Crystal record: NaTeAsO5 (P-1)

This crystal was built from NaTePO5 (P-1) by replacing P by As.

The geometry is from r2SCAN (VASP, 520 eV cutoff) under symmetry constraints. Values from the hybrid HSE06 (VASP) and PBEsol (VASP) follow a separate relaxation.

Computing times, on virtual CPUs of a shared Intel Xeon server
Method | k-points | One run
r2SCAN (VASP) | 6×5×4 | 3.9 min on 6 CPUs
PBEsol (VASP) | 6×5×4 | 5.6 min on 2 CPUs
HSE06 (VASP) | 2×2×2 | 4.3 min on 6 CPUs
LC-ωPBE (VASP) | 3×3×3 | 6.1 min on 16 CPUs
One run is the wall time to compute the 16-atom cell from scratch, at fixed geometry with those k-points, plus any analysis of its bands, orbitals and charges, which differs between methods. Semilocal runs correct the energies, forces and stresses of HSE06 (VASP) for a coarse k-mesh, and a single run's time leaves them out.

Spin-orbit coupling is left out of the properties listed below, though the crystal holds Te. Optical values are for the mean permittivity over polarisations, from direct transitions, broadened by 0.1 eV or more, and lack excitons, local fields and phonons. They have a k-mesh of their own (8×8×6), which can leave them a few per cent off. For HSE06 they come from its own bands, often on a coarser mesh. The onset of absorption is not the band gap. In tests on known crystals, it was typically 23% too low in PBEsol and 8% too low in r2SCAN, but 9% too high with the hybrid HSE06. The HSE06 k-mesh is coarse, which can put its gap about 0.1 eV off.

data_NaTeAsO5
_symmetry_space_group_name_H-M 'P-1'
_symmetry_Int_Tables_number 2
_cell_length_a 5.847
_cell_length_b 6.69
_cell_length_c 7.103
_cell_angle_alpha 100.5
_cell_angle_beta 108.08
_cell_angle_gamma 112.06
loop_
_atom_site_label
_atom_site_fract_x
_atom_site_fract_y
_atom_site_fract_z
O1 0.0503 0.6577 0.2196
O2 0.0299 0.2041 0.4179
O3 0.7386 0.0848 0.0339
O4 0.6077 0.3689 0.2972
O5 0.5926 0.7205 0.1851
Na1 0.1717 0.3711 0.1429
As1 0.1764 0.3615 0.6823
Te1 0.5997 0.0417 0.2435

Property | Method and value
Band gap (eV) | r2SCAN gives 3.74, HSE06 gives 4.63, PBEsol gives 3.17
Formation energy (eV/atom) | r2SCAN gives −1.488, HSE06 gives −1.382, PBEsol gives −1.410
Volume per atom (Å³) | r2SCAN gives 14.39, HSE06 gives 15.01, PBEsol gives 14.61
Onset of strong absorption (10 per μm), in eV | r2SCAN gives 4.13, HSE06 gives 4.87, PBEsol gives 3.47

In r2SCAN the gap is direct; the valence edge is mainly O p; the conduction edge is mainly Te p and O p. LC-ωPBE typically makes a semiconductor's gap 4.5 eV too wide. The hybrid LC-ωPBE in the program VASP disagrees on the band gap, giving 9.79 eV.

At 0 K, the machine-learned potential MACE-MPA-0 finds no imaginary vibration in a supercell of 64 atoms.